Relaxed structures: InBi2Se4

In InBi2Se4, every In atom was replaced by Al or Sc. Each began in the structure of InBi2Se4, and the atoms and the lattice relaxed within its symmetry.

InBi2Se4 (R-3m), relaxed in rVV10 (our DFT code):
{"group": "R-3m", "cell": {"a": 4.255, "c": 38.719}, "sites": [["Bi", "6c", 0, 0, 0.4279], ["In", "3a", 0, 0, 0], ["Se", "6c", 0, 0, 0.1349], ["Se", "6c", 0, 0, 0.29]]}

InBi2Se4 (R-3m), relaxed in LDA (VASP):
{"group": "R-3m", "cell": {"a": 4.116, "c": 37.361}, "sites": [["Bi", "6c", 0, 0, 0.428], ["In", "3a", 0, 0, 0], ["Se", "6c", 0, 0, 0.1368], ["Se", "6c", 0, 0, 0.2903]]}

InBi2Se4 (R-3m), relaxed in vdW-DF3-opt1 (Quantum ESPRESSO):
{"group": "R-3m", "cell": {"a": 4.163, "c": 38.107}, "sites": [["Bi", "6c", 0, 0, 0.4276], ["In", "3a", 0, 0, 0], ["Se", "6c", 0, 0, 0.1353], ["Se", "6c", 0, 0, 0.2902]]}

InBi2Se4 (R-3m), relaxed in optB88-vdW (CP2K):
{"group": "R-3m", "cell": {"a": 4.255, "c": 38.878}, "sites": [["Bi", "6c", 0, 0, 0.4274], ["In", "3a", 0, 0, 0], ["Se", "6c", 0, 0, 0.1343], ["Se", "6c", 0, 0, 0.2908]]}

AlBi2Se4 (R-3m), relaxed in rVV10 (our DFT code):
{"group": "R-3m", "cell": {"a": 3.929, "c": 41.528}, "sites": [["Al", "3a", 0, 0, 0], ["Bi", "6c", 0, 0, 0.4274], ["Se", "6c", 0, 0, 0.137], ["Se", "6c", 0, 0, 0.2997]]}

AlBi2Se4 (R-3m), relaxed in vdW-DF3-opt1 (Quantum ESPRESSO):
{"group": "R-3m", "cell": {"a": 3.827, "c": 41.146}, "sites": [["Al", "3a", 0, 0, 0], ["Bi", "6c", 0, 0, 0.4278], ["Se", "6c", 0, 0, 0.1381], ["Se", "6c", 0, 0, 0.2996]]}

ScBi2Se4 (R-3m), relaxed in rVV10 (our DFT code):
{"group": "R-3m", "cell": {"a": 3.97, "c": 42.377}, "sites": [["Bi", "6c", 0, 0, 0.4294], ["Sc", "3a", 0, 0, 0], ["Se", "6c", 0, 0, 0.1376], ["Se", "6c", 0, 0, 0.2975]]}

ScBi2Se4 (R-3m), relaxed in LDA (VASP):
{"group": "R-3m", "cell": {"a": 3.831, "c": 41.115}, "sites": [["Bi", "6c", 0, 0, 0.4296], ["Sc", "3a", 0, 0, 0], ["Se", "6c", 0, 0, 0.1392], ["Se", "6c", 0, 0, 0.2967]]}

ScBi2Se4 (R-3m), relaxed in vdW-DF3-opt1 (Quantum ESPRESSO):
{"group": "R-3m", "cell": {"a": 3.879, "c": 41.767}, "sites": [["Bi", "6c", 0, 0, 0.4295], ["Sc", "3a", 0, 0, 0], ["Se", "6c", 0, 0, 0.1383], ["Se", "6c", 0, 0, 0.2971]]}

ScBi2Se4 (R-3m), relaxed in optB88-vdW (CP2K):
{"group": "R-3m", "cell": {"a": 3.973, "c": 42.478}, "sites": [["Bi", "6c", 0, 0, 0.4295], ["Sc", "3a", 0, 0, 0], ["Se", "6c", 0, 0, 0.1376], ["Se", "6c", 0, 0, 0.2981]]}

AlBi2Se4 (R-3m), held on the lattice of InBi2Se4, relaxed in r2SCAN+rVV10 (our DFT code):
{"group": "R-3m", "cell": {"a": 4.149, "c": 38.975}, "sites": [["Al", "3a", 0, 0, 0], ["Bi", "6c", 0, 0, 0.4222], ["Se", "6c", 0, 0, 0.1281], ["Se", "6c", 0, 0, 0.2979]]}

AlBi2Se4 (R-3m), held on the lattice of InBi2Se4, relaxed in rVV10 (our DFT code):
{"group": "R-3m", "cell": {"a": 4.256, "c": 38.716}, "sites": [["Al", "3a", 0, 0, 0], ["Bi", "6c", 0, 0, 0.4242], ["Se", "6c", 0, 0, 0.131], ["Se", "6c", 0, 0, 0.2967]]}

AlBi2Se4 (R-3m), held on the lattice of InBi2Se4, relaxed in vdW-DF3-opt1 (Quantum ESPRESSO):
{"group": "R-3m", "cell": {"a": 4.163, "c": 38.113}, "sites": [["Al", "3a", 0, 0, 0], ["Bi", "6c", 0, 0, 0.4238], ["Se", "6c", 0, 0, 0.1311], ["Se", "6c", 0, 0, 0.297]]}
